Relaxed structures: KZn4P3

Films of KZn4P3 with (11-20) faces were cut to different thicknesses. Each has the bulk's composition, and bare surfaces. The in-plane lattice was held at the bulk's, and all atoms relaxed.

KZn4P3 (R-3m), relaxed in HSE06:
{"group": "R-3m", "cell": {"a": 4.046, "c": 34.427}, "sites": [["K", "3a", 0, 0, 0], ["P", "3b", 0, 0, 0.5], ["P", "6c", 0, 0, 0.2652], ["Zn", "6c", 0, 0, 0.1964], ["Zn", "6c", 0, 0, 0.4135]]}

KZn4P3 (R-3m), relaxed in r2SCAN+rVV10:
{"group": "R-3m", "cell": {"a": 4.002, "c": 33.939}, "sites": [["K", "3a", 0, 0, 0], ["P", "3b", 0, 0, 0.5], ["P", "6c", 0, 0, 0.2655], ["Zn", "6c", 0, 0, 0.1964], ["Zn", "6c", 0, 0, 0.4135]]}

The (11-20) surface of KZn4P3 (R-3m), 4.0 Å film, relaxed in HSE06:
16
Lattice="11.7138 0.0145 0 -1.4056 6.8644 0 0 0 14.9963" pbc="T T F"
K -0.703 3.432 6.01
P 2.028 1.309 6.149
P 8.281 5.57 6.149
Zn 4.316 1.759 6.552
Zn 5.992 5.12 6.552
P 5.857 0.007 7.001
Zn 8.868 0.484 7.297
Zn 1.441 6.395 7.297
Zn 2.143 2.963 7.7
Zn 8.165 3.916 7.7
P 5.154 3.439 7.996
Zn 6.695 1.688 8.444
Zn 3.614 5.191 8.444
P 8.983 2.138 8.847
P 1.325 4.741 8.847
K 0 0 8.986

The (11-20) surface of KZn4P3 (R-3m), 4.0 Å film, relaxed in PBEsol:
16
Lattice="11.4909 0 0 -1.3873 6.7748 0 0 0 14.9963" pbc="T T F"
K -0.694 3.387 6.108
P 1.954 1.254 6.162
P 8.15 5.52 6.162
Zn 4.213 1.727 6.56
Zn 5.891 5.048 6.56
P 5.745 0 6.996
Zn 8.648 0.477 7.306
Zn 1.456 6.298 7.306
Zn 2.149 2.911 7.69
Zn 7.954 3.864 7.69
P 5.052 3.387 8
Zn 6.585 1.66 8.436
Zn 3.519 5.115 8.436
P 8.843 2.133 8.834
P 1.26 4.642 8.834
K 0 0 8.888

The (11-20) surface of KZn4P3 (R-3m), 4.0 Å film, relaxed in r2SCAN:
16
Lattice="11.6433 0.0176 0 -1.3953 6.814 0 0 0 14.9963" pbc="T T F"
K -0.698 3.407 6.024
P 2.006 1.282 6.162
P 8.242 5.55 6.162
Zn 4.273 1.744 6.592
Zn 5.975 5.087 6.592
P 5.822 0.009 6.982
Zn 8.811 0.491 7.306
Zn 1.437 6.341 7.306
Zn 2.134 2.934 7.69
Zn 8.114 3.898 7.69
P 5.124 3.416 8.014
Zn 6.673 1.68 8.404
Zn 3.575 5.151 8.404
P 8.939 2.143 8.834
P 1.309 4.689 8.834
K 0 0 8.972

The (11-20) surface of KZn4P3 (R-3m), 4.0 Å film, relaxed in r2SCAN+rVV10:
16
Lattice="11.5459 0.0056 0 -1.3906 6.7912 0 0 0 14.9963" pbc="T T F"
K -0.695 3.396 6.036
P 1.972 1.277 6.163
P 8.183 5.52 6.163
Zn 4.233 1.744 6.583
Zn 5.922 5.053 6.583
P 5.773 0.003 6.966
Zn 8.722 0.478 7.298
Zn 1.433 6.319 7.298
Zn 2.128 2.923 7.698
Zn 8.027 3.874 7.698
P 5.078 3.398 8.03
Zn 6.617 1.657 8.413
Zn 3.538 5.14 8.413
P 8.878 2.124 8.834
P 1.277 4.672 8.834
K 0 0 8.96

The (11-20) surface of KZn4P3 (R-3m), 6.0 Å film, relaxed in HSE06:
24
Lattice="11.7138 0.0145 0 -1.4056 6.8644 0 0 0 16.9926" pbc="T T F"
K -0.703 3.432 6.054
P 2.168 1.666 6.28
P 8.14 5.213 6.28
P 5.857 0.007 6.504
Zn 4.417 1.928 6.65
Zn 5.891 4.951 6.65
Zn 8.677 0.367 6.921
Zn 1.631 6.512 6.921
K 0 0 8.496
Zn 6.591 1.33 8.496
P 8.997 2.045 8.496
Zn 2.245 2.597 8.496
P 5.154 3.439 8.496
Zn 8.063 4.282 8.496
P 1.311 4.834 8.496
Zn 3.717 5.549 8.496
Zn 8.677 0.367 10.071
Zn 1.631 6.512 10.071
Zn 4.417 1.928 10.343
Zn 5.891 4.951 10.343
P 5.857 0.007 10.488
P 2.168 1.666 10.713
P 8.14 5.213 10.713
K -0.703 3.432 10.939

The (11-20) surface of KZn4P3 (R-3m), 6.0 Å film, relaxed in PBEsol:
24
Lattice="11.4909 0 0 -1.3873 6.7748 0 0 0 16.9926" pbc="T T F"
K -0.694 3.387 6.102
P 2.119 1.641 6.296
P 7.985 5.134 6.296
P 5.745 0 6.492
Zn 4.346 1.937 6.646
Zn 5.758 4.838 6.646
Zn 8.441 0.334 6.957
Zn 1.662 6.441 6.957
K 0 0 8.496
Zn 6.439 1.299 8.496
P 8.817 2.018 8.496
Zn 2.26 2.565 8.496
P 5.052 3.387 8.496
Zn 7.843 4.21 8.496
P 1.287 4.757 8.496
Zn 3.664 5.476 8.496
Zn 8.441 0.334 10.035
Zn 1.662 6.441 10.035
Zn 4.346 1.937 10.347
Zn 5.758 4.838 10.347
P 5.745 0 10.501
P 2.119 1.641 10.697
P 7.985 5.134 10.697
K -0.694 3.387 10.891

The (11-20) surface of KZn4P3 (R-3m), 6.0 Å film, relaxed in r2SCAN:
24
Lattice="11.6433 0.0176 0 -1.3953 6.814 0 0 0 16.9926" pbc="T T F"
K -0.698 3.407 6.046
P 2.158 1.644 6.295
P 8.09 5.187 6.295
P 5.822 0.009 6.508
Zn 4.389 1.92 6.68
Zn 5.859 4.911 6.68
Zn 8.591 0.365 6.945
Zn 1.657 6.466 6.945
K 0 0 8.496
Zn 6.549 1.327 8.496
P 8.938 2.041 8.496
Zn 2.22 2.569 8.496
P 5.124 3.416 8.496
Zn 8.028 4.263 8.496
P 1.31 4.791 8.496
Zn 3.699 5.505 8.496
Zn 8.591 0.365 10.047
Zn 1.657 6.466 10.047
Zn 4.389 1.92 10.313
Zn 5.859 4.911 10.313
P 5.822 0.009 10.484
P 2.158 1.644 10.697
P 8.09 5.187 10.697
K -0.698 3.407 10.946

The (11-20) surface of KZn4P3 (R-3m), 6.0 Å film, relaxed in r2SCAN+rVV10:
24
Lattice="11.5459 0.0056 0 -1.3906 6.7912 0 0 0 16.9926" pbc="T T F"
K -0.695 3.396 6.054
P 2.124 1.634 6.297
P 8.031 5.162 6.297
P 5.773 0.003 6.504
Zn 4.351 1.923 6.669
Zn 5.804 4.874 6.669
Zn 8.506 0.355 6.944
Zn 1.65 6.442 6.944
K 0 0 8.496
Zn 6.489 1.317 8.496
P 8.872 2.025 8.496
Zn 2.205 2.559 8.496
P 5.078 3.398 8.496
Zn 7.95 4.238 8.496
P 1.283 4.772 8.496
Zn 3.666 5.48 8.496
Zn 8.506 0.355 10.049
Zn 1.65 6.442 10.049
Zn 4.351 1.923 10.323
Zn 5.804 4.874 10.323
P 5.773 0.003 10.489
P 2.124 1.634 10.696
P 8.031 5.162 10.696
K -0.695 3.396 10.939

The (11-20) surface of KZn4P3 (R-3m), 8.0 Å film, relaxed in HSE06:
32
Lattice="11.7138 0.0145 0 -1.4056 6.8644 0 0 0 18.9889" pbc="T T F"
K -0.703 3.432 6.037
P 2.205 1.663 6.207
P 8.103 5.216 6.207
Zn 4.449 1.985 6.607
Zn 5.859 4.894 6.607
P 5.857 0.007 6.734
Zn 8.636 0.307 7.016
Zn 1.672 6.572 7.016
K 0 0 8.255
Zn 2.183 2.679 8.36
P 5.154 3.439 8.434
Zn 8.125 4.2 8.36
P 9.015 1.986 8.547
P 1.294 4.893 8.547
Zn 6.659 1.424 8.568
Zn 3.649 5.455 8.568
P 1.996 1.461 10.442
Zn 4.352 2.022 10.421
Zn 5.956 4.857 10.421
P 8.312 5.418 10.442
P 5.857 0.007 10.555
Zn 8.827 0.768 10.629
Zn 1.481 6.111 10.629
K -0.703 3.432 10.734
Zn 2.375 3.14 11.973
Zn 7.933 3.739 11.973
P 5.154 3.439 12.255
Zn 6.562 1.461 12.382
Zn 3.746 5.418 12.382
P 8.805 1.784 12.782
P 1.503 5.095 12.782
K 0 0 12.952

The (11-20) surface of KZn4P3 (R-3m), 8.0 Å film, relaxed in PBEsol:
32
Lattice="11.4909 0 0 -1.3873 6.7748 0 0 0 18.9889" pbc="T T F"
K -0.694 3.387 6.112
P 2.174 1.662 6.249
P 7.93 5.113 6.249
Zn 4.395 2.006 6.637
Zn 5.709 4.768 6.637
P 5.745 0 6.739
Zn 8.409 0.262 7.063
Zn 1.694 6.513 7.063
K 0 0 8.245
Zn 2.179 2.649 8.397
Zn 7.925 4.126 8.397
P 8.87 1.953 8.546
P 5.052 3.387 8.505
P 1.234 4.822 8.546
Zn 6.541 1.407 8.577
Zn 3.563 5.368 8.577
P 1.927 1.434 10.443
Zn 4.257 1.98 10.412
Zn 5.847 4.794 10.412
P 8.176 5.34 10.443
P 5.745 0 10.484
Zn 8.618 0.739 10.592
Zn 1.485 6.036 10.592
K -0.694 3.387 10.743
Zn 2.388 3.126 11.926
Zn 7.716 3.649 11.926
P 5.052 3.387 12.25
Zn 6.402 1.381 12.352
Zn 3.701 5.394 12.352
P 8.623 1.725 12.74
P 1.48 5.05 12.74
K 0 0 12.877

The (11-20) surface of KZn4P3 (R-3m), 8.0 Å film, relaxed in r2SCAN:
32
Lattice="11.6433 0.0176 0 -1.3953 6.814 0 0 0 18.9889" pbc="T T F"
K -0.698 3.407 6.036
P 2.205 1.658 6.237
P 8.043 5.174 6.237
P 5.822 0.009 6.731
Zn 4.428 1.99 6.662
Zn 5.82 4.842 6.662
Zn 8.548 0.296 7.038
Zn 1.7 6.535 7.038
K 0 0 8.237
Zn 2.148 2.653 8.38
Zn 8.1 4.179 8.38
P 8.966 1.975 8.543
P 5.124 3.416 8.478
P 1.282 4.857 8.543
Zn 6.626 1.419 8.565
Zn 3.622 5.412 8.565
P 1.98 1.45 10.446
Zn 4.32 2.005 10.424
Zn 5.928 4.826 10.424
P 8.268 5.382 10.446
P 5.822 0.009 10.511
Zn 8.798 0.772 10.609
Zn 1.45 6.06 10.609
K -0.698 3.407 10.752
Zn 2.398 3.128 11.95
Zn 7.85 3.703 11.95
Zn 6.517 1.435 12.327
P 5.124 3.416 12.257
Zn 3.731 5.397 12.327
P 8.74 1.767 12.751
P 1.508 5.065 12.751
K 0 0 12.953

The (11-20) surface of KZn4P3 (R-3m), 8.0 Å film, relaxed in r2SCAN+rVV10:
32
Lattice="11.5459 0.0056 0 -1.3906 6.7912 0 0 0 18.9889" pbc="T T F"
K -0.695 3.396 6.054
P 2.177 1.655 6.243
P 7.978 5.142 6.243
P 5.773 0.003 6.728
Zn 4.396 1.993 6.655
Zn 5.759 4.803 6.655
Zn 8.464 0.283 7.04
Zn 1.691 6.514 7.04
K 0 0 8.236
Zn 2.132 2.643 8.388
Zn 8.023 4.154 8.388
P 8.908 1.96 8.541
P 5.078 3.398 8.491
P 1.248 4.837 8.541
Zn 6.573 1.409 8.572
Zn 3.582 5.387 8.572
P 1.943 1.442 10.448
Zn 4.277 1.992 10.417
Zn 5.878 4.805 10.417
P 8.212 5.355 10.448
P 5.773 0.003 10.498
Zn 8.719 0.758 10.601
Zn 1.437 6.039 10.601
K -0.695 3.396 10.753
Zn 2.387 3.118 11.949
Zn 7.769 3.679 11.949
Zn 6.454 1.408 12.334
P 5.078 3.398 12.261
Zn 3.701 5.389 12.334
P 8.674 1.746 12.746
P 1.482 5.05 12.746
K 0 0 12.935

The (11-20) surface of KZn4P3 (R-3m), 10.0 Å film, relaxed in HSE06:
40
Lattice="11.7138 0.0145 0 -1.4056 6.8644 0 0 0 20.9852" pbc="T T F"
K -0.703 3.432 5.986
P 2.255 1.732 6.224
P 8.053 5.147 6.224
P 5.857 0.007 6.602
Zn 4.488 2.019 6.69
Zn 5.821 4.86 6.69
Zn 8.568 0.281 6.918
Zn 1.74 6.598 6.918
K 0 0 8.193
Zn 2.204 2.707 8.4
Zn 8.104 4.172 8.4
Zn 6.629 1.362 8.544
P 8.988 1.947 8.455
P 1.32 4.931 8.455
Zn 3.679 5.517 8.544
P 5.154 3.439 8.585
P 5.857 0.007 10.493
Zn 8.938 0.697 10.493
P 1.981 1.543 10.493
Zn 4.296 1.997 10.493
K -0.703 3.432 10.493
Zn 6.012 4.882 10.493
P 8.327 5.336 10.493
Zn 1.37 6.182 10.493
Zn 6.629 1.362 12.441
P 5.154 3.439 12.4
Zn 3.679 5.517 12.441
P 8.988 1.947 12.531
P 1.32 4.931 12.531
Zn 2.204 2.707 12.585
Zn 8.104 4.172 12.585
K 0 0 12.792
Zn 8.568 0.281 14.067
Zn 1.74 6.598 14.067
Zn 4.488 2.019 14.295
Zn 5.821 4.86 14.295
P 5.857 0.007 14.384
P 2.255 1.732 14.761
P 8.053 5.147 14.761
K -0.703 3.432 14.999

The (11-20) surface of KZn4P3 (R-3m), 10.0 Å film, relaxed in PBEsol:
40
Lattice="11.4909 0 0 -1.3873 6.7748 0 0 0 20.9852" pbc="T T F"
K -0.694 3.387 6.074
P 2.235 1.74 6.279
P 7.868 5.034 6.279
P 5.745 0 6.614
Zn 4.452 2.059 6.722
Zn 5.652 4.716 6.722
Zn 8.327 0.225 6.982
Zn 1.777 6.55 6.982
K 0 0 8.195
Zn 2.202 2.683 8.447
Zn 7.902 4.092 8.447
P 8.823 1.904 8.472
P 1.281 4.871 8.472
Zn 6.488 1.34 8.572
Zn 3.615 5.435 8.572
P 5.052 3.387 8.676
P 5.745 0 10.493
Zn 8.748 0.674 10.493
P 1.882 1.506 10.493
Zn 4.173 1.94 10.493
K -0.694 3.387 10.493
Zn 5.931 4.835 10.493
P 8.222 5.269 10.493
Zn 1.355 6.101 10.493
P 5.052 3.387 12.309
Zn 6.488 1.34 12.413
Zn 3.615 5.435 12.413
P 8.823 1.904 12.513
Zn 2.202 2.683 12.538
Zn 7.902 4.092 12.538
P 1.281 4.871 12.513
K 0 0 12.79
Zn 8.327 0.225 14.003
Zn 1.777 6.55 14.003
Zn 4.452 2.059 14.263
Zn 5.652 4.716 14.263
P 5.745 0 14.372
P 2.235 1.74 14.706
P 7.868 5.034 14.706
K -0.694 3.387 14.911

The (11-20) surface of KZn4P3 (R-3m), 10.0 Å film, relaxed in r2SCAN:
40
Lattice="11.6433 0.0176 0 -1.3953 6.814 0 0 0 20.9852" pbc="T T F"
K -0.698 3.407 5.993
P 2.263 1.728 6.26
P 7.985 5.104 6.26
P 5.822 0.009 6.618
Zn 4.477 2.031 6.745
Zn 5.771 4.8 6.745
Zn 8.465 0.264 6.956
Zn 1.783 6.567 6.956
K 0 0 8.171
Zn 2.171 2.684 8.421
Zn 8.077 4.147 8.421
P 8.931 1.932 8.464
P 1.317 4.899 8.464
Zn 6.587 1.359 8.567
P 5.124 3.416 8.634
Zn 3.661 5.473 8.567
P 5.822 0.009 10.493
Zn 8.916 0.705 10.493
P 1.95 1.523 10.493
Zn 4.249 1.974 10.493
K -0.698 3.407 10.493
Zn 5.999 4.858 10.493
P 8.298 5.308 10.493
Zn 1.332 6.126 10.493
Zn 6.587 1.359 12.418
P 5.124 3.416 12.351
Zn 3.661 5.473 12.418
P 8.931 1.932 12.521
P 1.317 4.899 12.521
Zn 2.171 2.684 12.564
Zn 8.077 4.147 12.564
K 0 0 12.814
Zn 8.465 0.264 14.029
Zn 1.783 6.567 14.029
Zn 4.477 2.031 14.241
Zn 5.771 4.8 14.241
P 5.822 0.009 14.367
P 2.263 1.728 14.725
P 7.985 5.104 14.725
K -0.698 3.407 14.992

The (11-20) surface of KZn4P3 (R-3m), 10.0 Å film, relaxed in r2SCAN+rVV10:
40
Lattice="11.5459 0.0056 0 -1.3906 6.7912 0 0 0 20.9852" pbc="T T F"
K -0.695 3.396 6.014
P 2.235 1.727 6.268
P 7.92 5.07 6.268
P 5.773 0.003 6.619
Zn 4.447 2.037 6.74
Zn 5.708 4.76 6.74
Zn 8.383 0.249 6.961
Zn 1.772 6.547 6.961
K 0 0 8.174
Zn 2.155 2.675 8.431
Zn 8.001 4.122 8.431
P 8.868 1.915 8.466
P 1.287 4.882 8.466
Zn 6.531 1.35 8.576
Zn 3.624 5.447 8.576
P 5.078 3.398 8.651
P 5.773 0.003 10.493
Zn 8.842 0.694 10.493
P 1.905 1.51 10.493
Zn 4.199 1.957 10.493
K -0.695 3.396 10.493
Zn 5.956 4.84 10.493
P 8.25 5.286 10.493
Zn 1.314 6.103 10.493
P 5.078 3.398 12.334
Zn 6.531 1.35 12.41
Zn 3.624 5.447 12.41
P 8.868 1.915 12.52
P 1.287 4.882 12.52
Zn 2.155 2.675 12.554
Zn 8.001 4.122 12.554
K 0 0 12.811
Zn 8.383 0.249 14.025
Zn 1.772 6.547 14.025
Zn 4.447 2.037 14.245
Zn 5.708 4.76 14.245
P 5.773 0.003 14.366
P 2.235 1.727 14.717
P 7.92 5.07 14.717
K -0.695 3.396 14.971
